Relaxed structures from a DFT study of interstitial P in CaF2 (Fm-3m)

They can include metastable forms and reference structures, such as a clean host or a free molecule. Learned potentials proposed many of the starting structures, and made any amorphous part.

A periodic cell (Ca20F40P, charge -1), relaxed in DD-RSH-CAM:
61
Lattice="-2.7192 5.4383 8.1575 8.1575 5.4383 2.7192 -8.1575 5.4383 -2.7192" pbc="T T T"
F -4.156 6.965 -1.27
F -3.732 4.35 -1.132
Ca -2.752 2.755 0.004
Ca -2.756 8.255 -0.034
Ca -5.104 5.556 0.348
F 0.969 1.724 0.966
F 1.271 6.718 1.236
F -1.321 4.082 1.291
F -1.381 6.764 1.306
F -6.701 6.979 1.28
F -4.214 9.62 1.344
F 1.387 4.171 1.385
F 4.061 4.198 1.394
F -1.607 9.499 1.359
F -3.919 4.075 1.533
F -3.93 6.987 1.528
P 1.456 9.876 1.452
F 2.306 8.619 2.306
Ca -0.004 2.746 2.654
Ca 2.657 5.554 2.691
Ca -0.123 8.088 2.662
Ca -5.456 8.272 2.719
Ca -2.757 10.903 2.679
Ca -2.669 5.457 2.768
F -9.557 9.504 3.824
F -1.372 4.076 3.974
F -1.405 6.801 4.041
F 6.63 6.785 4.025
F -1.353 12.249 4.024
F 1.302 4.179 4.096
F -4.112 6.839 4.093
F 3.994 6.848 4.066
F 1.26 6.878 4.11
F -6.798 9.522 4.13
F -1.337 9.514 4.061
F -4.086 9.576 4.052
F -4.09 12.264 4.06
F 1.589 9.77 4.432
Ca -0.018 5.461 5.439
Ca -2.724 8.213 5.391
Ca -0.007 10.908 5.378
Ca -2.745 13.609 5.377
Ca 2.7 8.183 5.467
Ca -5.457 10.938 5.458
F -1.407 6.813 6.63
F -4.168 6.898 6.718
F -3.964 9.563 6.71
F -1.396 12.23 6.703
F 1.34 12.245 6.696
F 1.343 6.81 6.829
F -1.325 9.542 6.76
F 4.059 9.557 6.834
F -4.121 12.304 6.765
F 1.335 9.51 6.92
Ca -2.889 5.582 7.96
Ca -0.05 13.527 8.024
Ca -2.735 10.864 8.104
Ca 2.659 10.917 8.116
Ca -0.053 8.197 8.165
F 1.344 12.314 9.423
F 4.02 9.577 9.464

A periodic cell (Ca20F40P, charge -2, net moment 1 μB), relaxed in DD-RSH-CAM:
61
Lattice="-2.7192 5.4383 8.1575 8.1575 5.4383 2.7192 -8.1575 5.4383 -2.7192" pbc="T T T"
F -4.188 6.917 -1.278
F -3.616 4.338 -1.136
Ca -2.788 8.236 -0.011
Ca -2.994 2.671 0.109
Ca -5.159 5.341 0.28
F 0.818 2.03 0.77
F -1.358 4.015 1.204
F -6.723 6.894 1.247
F -4.271 9.544 1.24
P 1.311 9.989 1.239
F -1.343 6.703 1.315
F 1.292 6.802 1.263
F 1.399 4.281 1.463
F -3.995 6.873 1.452
F -1.748 9.253 1.616
F -3.919 4.1 1.678
Ca -0.009 2.772 2.644
Ca 2.663 5.647 2.71
Ca -5.467 8.234 2.658
Ca -0.02 8.157 2.694
Ca -2.726 10.859 2.749
Ca -2.648 5.52 2.756
F 2.853 8.25 2.808
F -9.447 9.399 3.744
F -1.368 4.126 3.92
F 6.562 6.72 4.006
F -1.393 6.878 4.011
F -4.105 9.533 3.96
F -1.351 12.299 4.031
F 1.268 4.109 4.124
F -4.091 6.828 4.065
F 1.227 6.778 4.147
F -6.76 9.533 4.144
F -1.345 9.594 4.146
F -4.086 12.265 4.108
F 4.032 6.663 4.256
F 1.387 9.633 4.331
Ca -0.01 5.432 5.448
Ca 2.678 8.15 5.368
Ca -2.723 8.275 5.359
Ca -0.006 10.933 5.401
Ca -5.445 10.981 5.446
Ca -2.747 13.613 5.402
F -1.439 6.799 6.536
F -3.797 9.841 6.504
F -4.258 7.129 6.67
F -1.393 12.207 6.734
F 1.355 12.262 6.678
F 1.33 6.842 6.823
F -1.247 9.539 6.815
F 1.388 9.539 6.848
F -4.151 12.434 6.782
F 4.082 9.554 6.907
Ca -2.957 5.836 7.882
Ca -2.709 10.871 8.14
Ca 2.68 10.915 8.088
Ca -0.033 13.552 8.08
Ca 0 8.236 8.174
F 1.355 12.192 9.37
F 1.358 9.579 9.477
F 4.007 9.718 9.548

A periodic cell (Ca20F40P, charge -3), relaxed in DD-RSH-CAM:
61
Lattice="-2.7192 5.4383 8.1575 8.1575 5.4383 2.7192 -8.1575 5.4383 -2.7192" pbc="T T T"
P -7.024 5.265 -1.288
F -4.031 6.848 -1.282
Ca -2.94 2.648 0.048
Ca 0.042 5.274 0.048
Ca -2.725 8.154 0.007
Ca -5.098 5.282 0.316
F -1.557 6.455 1.038
F 1.156 6.807 1.343
F -4.131 9.539 1.313
F -1.397 3.926 1.364
F 4.018 4.083 1.399
F -6.804 7.01 1.426
F 1.425 4.075 1.538
F -4.064 6.852 1.489
F -3.887 4.017 1.661
F -1.658 9.018 1.723
Ca -0.006 2.37 2.345
Ca -5.444 8.213 2.744
F 2.722 8.329 2.687
Ca -2.679 10.77 2.666
Ca -2.583 5.489 2.767
Ca 2.659 5.55 2.756
Ca 0.242 8.403 2.847
F 6.466 6.601 3.825
F -1.27 6.917 3.852
F -9.626 9.614 3.862
F -1.314 4.118 4.02
F -4.09 9.555 4.021
F -1.385 12.283 3.955
F -3.97 6.815 4.075
F -4.041 12.243 4.068
F 1.465 4.212 4.2
F 4.008 6.695 4.208
F 1.311 6.833 4.22
F -6.842 9.507 4.182
F -1.308 9.651 4.208
F 1.469 9.667 4.475
Ca 0.04 5.39 5.394
Ca -2.689 8.331 5.397
Ca 0.023 11.062 5.441
Ca -2.673 13.616 5.38
Ca 2.728 8.125 5.494
Ca -5.401 10.983 5.455
F -1.269 6.886 6.371
F -4.377 7.082 6.524
F -3.897 9.77 6.617
F -4.067 12.426 6.673
F -6.476 9.625 6.846
F -1.185 9.69 6.799
F 1.451 12.212 6.757
F -1.311 12.376 6.785
F 1.371 6.762 6.855
F 4.088 9.543 6.911
F 1.385 9.397 6.956
Ca -2.885 5.82 7.55
Ca 2.593 10.858 8.116
F -2.465 7.986 8.175
Ca -0.112 8.072 8.165
Ca -0.124 13.871 8.453
F 1.263 12.152 9.433
F 3.935 9.658 9.551

A periodic cell (Ca20F40P, charge +5), relaxed in DD-RSH-CAM:
61
Lattice="-2.7192 5.4383 8.1575 8.1575 5.4383 2.7192 -8.1575 5.4383 -2.7192" pbc="T T T"
F -6.668 6.564 -1.551
F -4.01 6.651 -1.029
Ca -5.506 5.31 0.085
Ca -3.101 2.747 0.159
Ca -2.862 8.103 0.329
Ca -0.037 10.383 0.302
Ca -0.203 5.639 0.354
Ca -0.074 2.566 0.605
F -6.826 7.316 1.205
P -8.052 8.317 1.236
F -1.565 4.068 1.372
F 4.092 6.695 1.512
F -4.26 6.658 1.61
F -1.512 6.818 1.649
F 1.344 9.255 1.631
F -4.347 9.423 1.628
F 4 4.018 1.676
F 1.293 6.646 1.68
F -1.473 9.403 1.736
F -7.285 9.157 2.364
F 0.798 3.761 2.849
Ca -2.858 5.352 2.831
Ca -2.916 10.781 2.809
F -0.636 2.049 2.862
Ca 2.737 5.459 2.939
Ca -5.33 7.911 3.044
Ca -0.031 8.091 3.065
F 6.484 6.515 3.425
F -1.089 3.905 4.069
F -1.514 6.695 4.188
F -9.411 9.44 4.25
F 3.878 9.455 4.223
F 3.963 6.769 4.293
F -4.335 9.431 4.295
F 1.228 9.622 4.348
F -3.909 12.148 4.337
F 1.264 6.647 4.385
F -4.142 6.683 4.435
F -1.601 9.875 4.431
F -0.572 12.868 5.048
Ca -2.735 8.175 5.379
Ca 2.698 8.067 5.663
Ca -5.301 10.841 5.769
Ca -2.85 13.514 5.793
Ca -0.343 5.89 5.865
Ca -0.088 10.451 6.012
F -0.557 8.152 6.25
F -6.837 9.411 6.694
F -2.466 6.583 6.946
F 1.286 12.17 6.932
F 4.244 9.417 7.024
F 1.429 6.454 7.114
F -3.9 9.173 7.061
F 1.57 9.387 7.129
F -1.516 12.011 7.074
F -4.157 12.216 7.084
F -4.163 14.852 7.058
Ca 0.386 7.996 8.415
F -1.274 9.54 8.373
Ca 2.736 10.737 8.412
Ca -0.13 13.327 8.381

A periodic cell (Ca20F40P, charge +4, net moment 1 μB), relaxed in DD-RSH-CAM:
61
Lattice="-2.7192 5.4383 8.1575 8.1575 5.4383 2.7192 -8.1575 5.4383 -2.7192" pbc="T T T"
F -4.236 6.908 -1.352
Ca -3.044 2.976 -0.131
Ca -2.993 8.245 -0.041
Ca -0.002 9.172 0.019
P -0.103 1.611 0.066
Ca -5.427 5.477 0.11
F -1.005 2.658 0.968
F 1.172 7.314 1.008
F 1.033 1.63 1.214
F -6.758 6.924 1.266
F -4.105 9.652 1.336
F -3.948 4.24 1.389
F 4.029 4.233 1.351
F 1.348 4.258 1.404
F -4.031 6.908 1.449
F -1.552 8.932 1.538
F 1.275 9.781 1.599
F -1.029 6.054 1.766
Ca -5.386 8.256 2.737
Ca -2.775 10.884 2.715
Ca 2.781 5.551 2.759
Ca -2.808 5.644 2.936
Ca 0.144 3.018 2.978
Ca 0.021 8.117 2.97
F 7.315 5.889 3.494
F -1.384 12.404 3.703
F -9.363 9.271 3.888
F -1.355 4.238 4.013
F 1.464 6.832 4.074
F 4.262 6.932 4.055
F -6.735 9.603 4.063
F -4.115 9.673 4.065
F -1.352 9.691 4.065
F -4.166 12.278 4.144
F 1.455 4.224 4.172
F 1.442 9.534 4.164
F -4.085 6.976 4.289
F -1.351 6.983 4.474
Ca -2.683 13.592 5.198
Ca -2.773 8.514 5.333
Ca 0.083 10.927 5.345
Ca 0.053 5.458 5.445
Ca -5.578 10.991 5.397
Ca 2.749 8.218 5.468
F -1.349 12.154 6.535
F -6.943 9.651 6.71
F 1.428 12.273 6.686
F 1.145 6.91 6.817
F -1.347 9.443 6.793
F 1.389 9.605 6.79
F 4.073 9.579 6.782
F -4.185 9.752 6.871
F -3.971 7.085 7.079
F -3.855 12.7 7.182
F -1.938 6.085 7.345
Ca 0.207 13.581 7.978
Ca 2.692 10.907 8.082
Ca -2.602 11.014 8.081
Ca 0.12 8.431 8.154
F 3.951 9.708 9.454
F 1.385 12.33 9.459

A periodic cell (Ca20F40P, charge -2, net moment 1 μB), relaxed in HSE06:
61
Lattice="-2.7192 5.4383 8.1575 8.1575 5.4383 2.7192 -8.1575 5.4383 -2.7192" pbc="T T T"
P -6.416 4.657 -1.914
F -4.236 7.057 -1.218
F -3.295 4.782 -0.618
Ca -0.121 5.427 -0.021
Ca -2.752 8.271 0.015
Ca -3.049 2.767 0.129
Ca -5.245 5.399 0.302
F 0.778 1.993 0.848
F -6.79 6.895 1.191
F -1.394 4.113 1.278
F 1.257 6.814 1.251
F -1.358 6.897 1.297
F -4.186 9.588 1.284
F 4.098 4.196 1.366
F 1.379 4.293 1.415
F -1.506 9.626 1.367
F -4.023 6.935 1.469
F -4.045 4.124 1.776
Ca 0.175 8.327 2.607
F 2.818 8.405 2.612
Ca -0.077 2.831 2.712
Ca -2.64 5.595 2.708
Ca 2.648 5.629 2.712
Ca 7.715 5.776 2.711
Ca -5.481 8.227 2.674
Ca -2.803 10.88 2.77
F -8.9 8.815 3.352
F -1.455 4.214 3.913
F -4.035 9.44 3.917
F -1.3 6.942 3.951
F -1.349 9.588 4.018
F 1.311 4.148 4.111
F -4.075 6.754 4.097
F -4.17 12.204 4.134
F -1.404 12.276 4.066
F 3.963 6.739 4.223
F 1.266 6.808 4.153
F 6.485 6.928 4.184
F 1.305 9.607 4.245
F -6.568 9.427 4.273
Ca -2.716 8.179 5.34
Ca -0.077 10.867 5.391
Ca -2.747 13.593 5.42
Ca -0.051 5.406 5.481
Ca 2.627 8.161 5.474
Ca -5.541 10.969 5.54
F -3.796 9.786 6.443
F -1.741 6.456 6.477
F 1.401 12.137 6.608
F -1.265 9.331 6.73
F -4.326 7.118 6.778
F -1.476 11.979 6.771
F -4.168 12.427 6.794
F 1.222 6.819 6.854
F 1.339 9.518 6.864
F 4.01 9.448 6.952
Ca 0.004 13.337 7.953
Ca 2.718 10.885 8.108
Ca -0.036 8.241 8.247
F 1.352 12.189 9.37
F 4.114 9.663 9.516

A periodic cell (Ca20F40P, charge -2, net moment 1 μB), relaxed in DD-RSH-CAM:
61
Lattice="-2.7192 5.4383 8.1575 8.1575 5.4383 2.7192 -8.1575 5.4383 -2.7192" pbc="T T T"
P -6.443 4.625 -1.844
F -4.19 7.056 -1.25
F -3.351 4.718 -0.675
Ca -0.434 0.351 -0.02
Ca -0.094 5.434 -0.027
Ca -2.753 8.277 0.004
Ca -3.048 2.753 0.14
Ca -5.221 5.39 0.335
F 0.78 2.007 0.837
F 1.271 6.816 1.245
F -6.775 6.886 1.204
F -1.386 4.142 1.272
F -1.351 6.907 1.306
F -4.198 9.57 1.281
F -1.535 9.655 1.341
F 1.388 4.299 1.418
F -4.008 6.927 1.465
F -4.017 4.13 1.778
Ca 0.156 8.292 2.635
Ca -0.068 2.83 2.694
Ca -2.634 5.596 2.712
Ca 2.655 5.648 2.704
Ca -5.469 8.227 2.662
F 2.829 8.327 2.754
Ca -2.793 10.877 2.774
F -9.014 8.904 3.408
F -1.435 4.207 3.896
F -4.027 9.436 3.917
F -1.321 6.939 3.964
F -1.349 9.581 4.023
F 1.299 4.129 4.109
F -4.072 6.763 4.096
F -4.163 12.204 4.134
F -1.398 12.279 4.068
F 3.986 6.701 4.24
F 1.249 6.78 4.156
F 6.496 6.932 4.183
F -6.588 9.442 4.218
F 1.306 9.603 4.256
Ca -2.722 8.188 5.36
Ca 2.631 8.151 5.441
Ca -0.073 10.865 5.388
Ca -2.767 13.589 5.403
Ca -0.051 5.397 5.472
Ca -5.539 10.977 5.538
F -1.7 6.501 6.496
F -3.806 9.794 6.459
F 1.399 12.144 6.603
F -1.267 9.35 6.735
F 1.227 6.817 6.841
F -4.332 7.099 6.778
F -1.46 11.988 6.754
F -4.153 12.42 6.804
F 1.341 9.522 6.857
F 4.006 9.451 6.948
Ca -0.01 13.343 7.905
Ca 2.714 10.886 8.104
Ca -0.031 8.244 8.237
F 1.335 12.213 9.344
F 1.376 9.649 9.518
F 4.098 9.672 9.514
